Hexagonal ZrAuCu4 from first principles

ZrAuCu4 was modelled from ZrAuZn4 (P6/mmm) by replacing Zn by Cu.

Structure relaxed by r2SCAN in a DFT program. Relaxed separately: PBEsol and the machine-learned potential SevenNet-l3i5.

Computing times, on virtual CPUs of a shared Intel Xeon server
Method | k-points | One run
r2SCAN | 10×10×6 | 2.1 min on 1 CPU
PBEsol | 10×10×6 | 90 s on 1 CPU
r2SCAN+SOC | 10×10×6 | 3 min on 2 CPUs
SevenNet-l3i5 | n/a | 1.2 s on 1 CPU
One run is the wall time to compute the 6-atom cell from scratch, at fixed geometry with those k-points, plus any analysis of its bands, orbitals and charges, which differs between methods.

A machine-learned potential finds that this structure, once disturbed, distorts and gains at least 11 meV per atom. The density of states is a broadened average over interpolated bands, and can be 20% or more from the value at the Fermi level itself.

Property | Method and value
Formation energy (eV/atom) | r2SCAN gives −0.100, PBEsol gives −0.104, SevenNet-l3i5 gives −0.102
Volume per atom (Å³) | r2SCAN gives 14.52, PBEsol gives 14.22, SevenNet-l3i5 gives 14.97
Bulk modulus (GPa) | PBEsol gives 153, SevenNet-l3i5 gives 120
Density of states at E_F (states/eV per atom) | r2SCAN gives 0.47, PBEsol gives 0.52
Shear modulus (GPa) | PBEsol gives 51, SevenNet-l3i5 gives 33
Debye temperature from elasticity (K) | PBEsol gives 305, SevenNet-l3i5 gives 246
Highest phonon at Γ (cm⁻¹) | r2SCAN gives 231, PBEsol gives 234, SevenNet-l3i5 gives 200

It has no band gap in r2SCAN.

At 0 K, r2SCAN finds no imaginary vibration at the zone centre, though SevenNet-l3i5 finds it unstable, with imaginary vibration in a supercell of 48 atoms (down to 53i cm⁻¹).

The crystal is hexagonal (P6/mmm). Its primitive cell in POSCAR format:
ZrAuCu4
1.0
0 -3.636 2.0992
0 3.636 2.0992
-5.707 0 0
Cu Zr Au
4 1 1
Direct
0.3333 0.6667 0.2676
0.6667 0.3333 0.7324
0.6667 0.3333 0.2676
0.3333 0.6667 0.7324
0 0 0
0 0 0.5